Relaxed structures: CsAuCl3

One point defect at a time was put into CsAuCl3: Cl vacancy (site 1 of 2); Au vacancy (2-fold site); O interstitial. The perfect cell has 30 atoms. Its lattice was held, and the atoms relaxed.

A neutral Cl vacancy (site 1 of 2) in CsAuCl3 (I4/mmm), 30-atom cell, spin-polarized, relaxed in PBEsol (Quantum ESPRESSO):
29
Lattice="0 5.1693 5.1693 0 5.1693 -5.1693 -16.2376 5.1693 0" pbc="T T T"
Cl -16.116 10.336 -2.839
Cl -11.009 10.336 -2.837
Cs -13.474 7.751 -2.59
Cs -8.188 7.751 -2.59
Cs -2.768 7.751 -2.59
Cl -5.371 5.167 -2.353
Cl -5.372 2.82 -0.006
Au -16.139 5.167 -0.006
Au -10.822 5.167 -0.006
Cl -8.286 5.167 -0.006
Au -5.408 5.167 -0.006
Cl -2.288 5.167 -0.006
Cl -16.115 7.502 -0.006
Cl -5.372 7.514 -0.006
Cl -10.995 8.017 -0.006
Au -16.221 10.336 -0.006
Cl -13.918 10.336 -0.006
Au -10.993 10.336 -0.006
Cl -7.748 10.336 -0.006
Au -5.432 10.336 -0.006
Cl -3.114 10.336 -0.006
Cl -10.995 12.655 -0.006
Cl -16.115 13.17 -0.006
Cl -5.371 5.167 2.341
Cs -13.474 7.751 2.579
Cs -8.188 7.751 2.579
Cs -2.768 7.751 2.579
Cl -16.116 10.336 2.828
Cl -11.009 10.336 2.826

A neutral Cl vacancy (site 1 of 2) in CsAuCl3 (I4/mmm), 30-atom cell, spin-polarized, relaxed in PBE (CP2K) (doubtful):
29
Lattice="0 5.3932 5.3932 0 5.3932 -5.3932 -16.9929 5.3932 0" pbc="T T T"
Cl -11.557 10.784 -3.072
Cl -16.821 10.784 -3.044
Cs -14.071 8.087 -2.703
Cs -8.628 8.087 -2.703
Cs -2.896 8.087 -2.703
Cl -5.656 5.39 -2.368
Cl -5.656 3.029 -0.006
Au -16.835 5.39 -0.006
Au -11.324 5.39 -0.006
Cl -8.818 5.39 -0.006
Au -5.681 5.39 -0.006
Cl -2.305 5.39 -0.006
Cl -16.818 7.745 -0.006
Cl -5.656 7.752 -0.006
Cl -11.456 8.47 -0.006
Au -16.976 10.784 -0.006
Cl -14.662 10.784 -0.006
Au -11.479 10.784 -0.006
Cl -7.983 10.784 -0.006
Au -5.661 10.784 -0.006
Cl -3.329 10.784 -0.006
Cl -11.456 13.098 -0.006
Cl -16.818 13.822 -0.006
Cl -5.656 5.39 2.356
Cs -14.071 8.087 2.691
Cs -8.628 8.087 2.691
Cs -2.896 8.087 2.691
Cl -16.821 10.784 3.032
Cl -11.557 10.784 3.06

A neutral Au vacancy (2-fold site) in CsAuCl3 (I4/mmm), 30-atom cell, relaxed in PBEsol (Quantum ESPRESSO):
{"group": "I4/mmm", "cell": {"a": 7.311, "c": 32.475}, "sites": [["Au", "2a", 0, 0, 0], ["Au", "4e", 0, 0, 0.1705], ["Au", "4e", 0, 0, 0.3333], ["Cl", "4e", 0, 0, 0.099], ["Cl", "4e", 0, 0, 0.2418], ["Cl", "4e", 0, 0, 0.4154], ["Cl", "8h", 0.2224, 0.2224, 0], ["Cl", "16m", 0.231, 0.231, 0.3302], ["Cs", "4d", 0, 0.5, 0.25], ["Cs", "8g", 0, 0.5, 0.0837]]}

A neutral Au vacancy (2-fold site) in CsAuCl3 (I4/mmm), 30-atom cell, relaxed in PBE (CP2K):
{"group": "I4/mmm", "cell": {"a": 7.627, "c": 33.986}, "sites": [["Au", "2a", 0, 0, 0], ["Au", "4e", 0, 0, 0.1694], ["Au", "4e", 0, 0, 0.3347], ["Cl", "4e", 0, 0, 0.1009], ["Cl", "4e", 0, 0, 0.2377], ["Cl", "4e", 0, 0, 0.4163], ["Cl", "8h", 0.216, 0.216, 0], ["Cl", "16m", 0.2214, 0.2214, 0.3314], ["Cs", "4d", 0, 0.5, 0.25], ["Cs", "8g", 0, 0.5, 0.0841]]}

A neutral O interstitial in CsAuCl3 (I4/mmm), 30-atom cell, relaxed in PBEsol (Quantum ESPRESSO):
31
Lattice="0 5.1693 5.1693 0 5.1693 -5.1693 -16.2376 5.1693 0" pbc="T T T"
Cl -16.195 10.298 -2.846
Cs -13.553 7.73 -2.6
Cs -8.402 7.675 -2.606
Cs -2.433 7.675 -2.606
Cl -5.418 5.465 -2.493
Cl -5.418 9.342 -2.425
Cl -10.851 10.324 -2.354
Cl -5.418 3.067 -0.274
Au -5.418 5.394 -0.19
Cl -5.418 7.716 -0.056
Au -10.834 5.14 -0.011
Cl -8.533 5.126 -0.013
Cl -2.302 5.126 -0.013
Au -0.002 5.14 -0.011
Cl -13.135 5.152 -0.012
Cl -16.178 7.483 -0.02
Cl -10.84 7.976 -0.011
Cl -13.938 10.322 -0.012
Au -10.856 10.315 -0.016
Cl -7.736 10.568 0.006
Cl -3.1 10.568 0.006
Cl -10.895 12.653 -0.02
Cl -16.233 13.145 -0.011
Au -16.217 15.484 -0.016
Au -5.418 10.618 0.053
O -5.418 5.586 1.852
Cl -10.878 10.298 2.323
Cs -8.036 7.749 2.494
Cs -2.799 7.749 2.494
Cs -13.52 7.73 2.569
Cl -16.222 10.324 2.815

A neutral O interstitial in CsAuCl3 (I4/mmm), 30-atom cell, relaxed in PBE (CP2K):
31
Lattice="0 5.3932 5.3932 0 5.3932 -5.3932 -16.9929 5.3932 0" pbc="T T T"
Cl -16.947 10.751 -3.053
Cs -8.784 8.015 -2.73
Cs -2.555 8.015 -2.73
Cs -14.191 8.064 -2.715
Cl -5.67 9.78 -2.587
Cl -5.67 5.7 -2.547
Cl -11.354 10.768 -2.376
Cl -5.67 3.281 -0.295
Au -5.67 5.625 -0.207
Cl -5.67 7.974 -0.081
Cl -13.657 5.375 -0.014
Au -11.338 5.363 -0.014
Cl -9.021 5.352 -0.014
Cl -2.318 5.352 -0.014
Au -0.001 5.363 -0.014
Cl -16.925 7.726 -0.02
Cl -11.338 8.403 -0.015
Cl -0.002 8.403 -0.015
Cl -14.675 10.768 -0.014
Au -11.365 10.762 -0.018
Cl -8.004 11.03 0.047
Cl -3.335 11.03 0.047
Cl -11.407 13.119 -0.02
Au -5.67 11.061 0.106
O -5.67 5.813 1.864
Cl -11.385 10.751 2.341
Cs -8.398 8.065 2.617
Cs -2.941 8.065 2.617
Cs -14.141 8.064 2.678
Cl -16.978 10.768 3.017
Au -16.968 10.762 5.375
